La2ZnPtO6 (R-3)

The starting structure is a calculated one, made by putting other elements into a structure from the Materials Project or the Crystallography Open Database and relaxing it with the learned potential PET-OMat.

The geometry is from HSE06 (our DFT code, 420 eV cutoff) under symmetry constraints. Single-point runs followed with the hybrid HISS+SOC (our DFT code). Values from r2SCAN (our DFT code) follow a separate relaxation.

Computing times, on virtual CPUs of a shared Intel Xeon server
Method | k-points | One run
HSE06 (our DFT code) | 5×5×5 | 57 s on 2 CPUs
HSE06 (VASP) | 3×3×3 | not given
r2SCAN (our DFT code) | 5×5×5 | 42 s on 1 CPU
r2SCAN (our DFT code, second run) | 5×5×5 | 27 s on 1 CPU
HISS+SOC (our DFT code) | 3×3×3 | 3.7 min on 2 CPUs
One run is the wall time to compute the 10-atom cell from scratch, at fixed geometry with those k-points, plus any analysis of its bands, orbitals and charges, which differs between methods. Semilocal runs correct the energies, forces and stresses of HSE06 (VASP) for a coarse k-mesh, and a single run's time leaves them out.

HISS is a doubly range-separated hybrid on PBE, with exact exchange only at middle range.

The crystal is trigonal (R-3). Its primitive cell in POSCAR format:
La2ZnPtO6
1.0
2.8485 1.6446 4.4352
-2.8485 1.6446 4.4352
0 -3.2892 4.4352
O Zn La Pt
6 1 2 1
Direct
0.2582 0.6615 0.8293
0.7418 0.3385 0.1707
0.8293 0.2582 0.6615
0.1707 0.7418 0.3385
0.6615 0.8293 0.2582
0.3385 0.1707 0.7418
0 0 0
0.2516 0.2516 0.2516
0.7484 0.7484 0.7484
0.5 0.5 0.5

La has 3 O at 2.37 Å; Zn has 6 O at 2.08 Å; Pt has 6 O at 2.00 Å.

Property | HSE06 | r2SCAN | HISS+SOC
Band gap (eV) | 3.53 | 2.20 | 4.49
Formation energy (eV/atom) | −2.290 | −2.448 | n/a
Volume per atom (Å³) | 12.47 | 12.52 | n/a
Harmonic-mean electron mass (m_e) | n/a | 1.200 | n/a
Harmonic-mean hole mass (m_e) | n/a | 1.93 | n/a

In HSE06 the gap is direct.

A sample of this composition has been made, with a cell that fits P21/c (Ouchetto et al., 1997).

At 0 K, PBEsol in our DFT code finds no imaginary vibration at the zone centre.